Computed properties of CdCoO2 (R-3m)

The starting structure is that of CdO (Fm-3m), with half of the Cd replaced by Co in one ordered arrangement.

How was it computed?
Structure relaxed by PBEsol in the program Quantum ESPRESSO. Relaxed separately: the machine-learned potential PET-OMat-S.

Computing times, on virtual CPUs of a shared server
Method | k-points | One run
PBEsol (Quantum ESPRESSO) | 15×15×15 | 89 s on 8 CPUs
PET-OMat-S | n/a | under 1 s on 1 CPU
One run is the wall time to compute the 4-atom cell from scratch, at fixed geometry with those k-points, plus any analysis of its bands, orbitals and charges, which differs between methods.

The density of states is a broadened average over interpolated bands, and can be 20% or more from the value at the Fermi level itself. PBEsol often misses the gap of magnetic compounds like this one. Bulk CdCoO2 was computed with parallel spins. At its relaxed geometry under PBEsol, the lower of two antiparallel starts ends within 15 meV per magnetic atom, so the true order is left open.

Where are the atoms?
The crystal is trigonal, R-3m (No. 166, hexagonal axes), with a = 3.052 Å, c = 16.253 Å. Its sites are O 6c (0, 0, 0.2620); Co 3a (0, 0, 0); Cd 3b (0, 0, 1/2).

What does the calculation predict?
Property | Method and value
Formation energy (eV/atom) | PBEsol gives −0.736
Bulk modulus (GPa) | PET-OMat-S gives 140
Density of states within 0.4 eV of E_F (states/eV per atom) | PBEsol gives 0.76

What is known of its stability?
At 0 K, PET-OMat-S finds no imaginary vibration in a supercell of 16 atoms.